Relaxed structures: In2GaAl2As5

In In2GaAl2As5, one In atom in 6 (site 2 of 2) was replaced by Zn, Sn or Pb. All runs used one cell of 30 atoms, in which the atoms and the lattice relaxed.

In2GaAl2As5 (Cm), relaxed in PBEsol:
{"group": "Cm", "cell": {"a": 7.144, "b": 4.126, "c": 17.034, "beta": 98.04}, "sites": [["Al", "2a", 0.1969, 0, 0.5916], ["Al", "2a", 0.403, 0, 0.2093], ["As", "2a", 0.0451, 0.5, 0.6361], ["As", "2a", 0.1487, 0, 0.4459], ["As", "2a", 0.2513, 0.5, 0.254], ["As", "2a", 0.3546, 0, 0.0644], ["As", "2a", 0.4508, 0.5, 0.8509], ["Ga", "2a", 0.3, 0.5, 0.3998], ["In", "2a", 0.0017, 0, 0.0058], ["In", "2a", 0.0978, 0.5, 0.7922]]}

Zn substituting for In (site 2 of 2) in In2GaAl2As5 (Cm), 1 in 6, relaxed in PBEsol:
30
Lattice="6.1337 -3.5413 0.0006 6.1371 3.5472 0.0003 -2.0433 1.1797 16.8083" pbc="T T T"
As 8.314 -0.073 2.569
As 4.088 0.159 2.568
As 6 3.471 2.568
In 2.045 -1.18 3.461
In 6.134 -1.179 3.461
Zn 4.092 2.364 3.568
As 4.092 2.364 5.997
As 2.044 -1.18 6.095
As 6.134 -1.179 6.096
Al 2.072 1.197 6.82
Al 6.112 1.198 6.82
Al 10.226 1.156 6.82
As 2.046 1.185 9.286
As 6.135 1.185 9.287
As 10.224 1.185 9.287
Ga -0.001 0 10.064
Ga 4.09 0.002 10.064
Ga 8.18 0.004 10.072
As 0.002 -0.001 12.525
As 4.092 0 12.525
As 8.181 0.003 12.536
Al 2.047 -1.178 13.295
Al 6.134 -1.182 13.295
Al 4.097 2.362 13.293
As 2.047 -1.176 15.74
As 6.132 -1.183 15.74
As 4.1 2.36 15.739
In 2.05 1.187 16.788
In 6.146 1.179 16.789
In 4.09 4.722 16.788

Sn substituting for In (site 2 of 2) in In2GaAl2As5 (Cm), 1 in 6, relaxed in PBEsol:
30
Lattice="6.2132 -3.5872 0.0223 6.2086 3.5791 0.0111 -2.0253 1.1693 16.9094" pbc="T T T"
As 0.034 0 2.507
As 4.157 -0.032 2.518
As 8.288 -0.009 2.522
Sn 4.154 2.377 3.532
In 6.228 -1.204 3.584
In 8.293 2.372 3.584
As 2.104 -1.215 6.193
As 6.245 -1.217 6.204
As 4.176 2.365 6.216
Al 2.09 1.168 6.944
Al 4.174 -2.397 6.955
Al 6.255 1.164 6.96
As 2.102 1.176 9.393
As 6.236 1.175 9.41
As 10.382 1.168 9.415
Ga 0.028 -0.013 10.146
Ga 4.165 -0.021 10.157
Ga 8.307 -0.02 10.163
As 0.032 -0.018 12.616
As 4.172 -0.022 12.627
As 8.314 -0.024 12.633
Al 6.242 -1.214 13.367
Al 4.168 2.369 13.356
Al 8.309 2.365 13.367
As 2.098 -1.205 15.815
As 6.233 -1.217 15.826
As 4.165 2.371 15.815
In 2.09 1.188 16.782
In 6.236 1.176 16.784
In 10.365 1.172 16.805

Pb substituting for In (site 2 of 2) in In2GaAl2As5 (Cm), 1 in 6, spin-polarized, relaxed in PBEsol:
30
Lattice="6.2165 -3.5891 0.0061 6.2108 3.5793 0.0031 -2.0596 1.1891 17.0069" pbc="T T T"
As 4.144 -0.107 2.471
As 8.211 0.036 2.476
As 0.091 0.051 2.468
Pb 4.148 2.382 3.549
In 6.216 -1.197 3.573
In 8.282 2.381 3.573
As 6.229 -1.206 6.215
As 8.296 2.374 6.215
As 4.155 2.378 6.355
Al 4.157 -2.382 7.009
Al 2.067 1.177 7.006
Al 6.239 1.175 7.013
As 4.155 -2.387 9.46
As 2.071 1.181 9.457
As 6.227 1.181 9.465
Ga 4.148 -0.004 10.222
Ga 8.297 -0.013 10.211
Ga 6.214 3.575 10.222
As 4.152 -0.006 12.691
As 8.299 -0.015 12.676
As 6.218 3.572 12.691
Al 6.228 -1.201 13.425
Al 4.145 2.384 13.433
Al 8.29 2.372 13.425
As 6.229 -1.196 15.88
As 4.132 2.391 15.885
As 8.287 2.369 15.88
In 4.157 -2.385 16.857
In 2.07 1.178 16.854
In 6.202 1.196 16.856
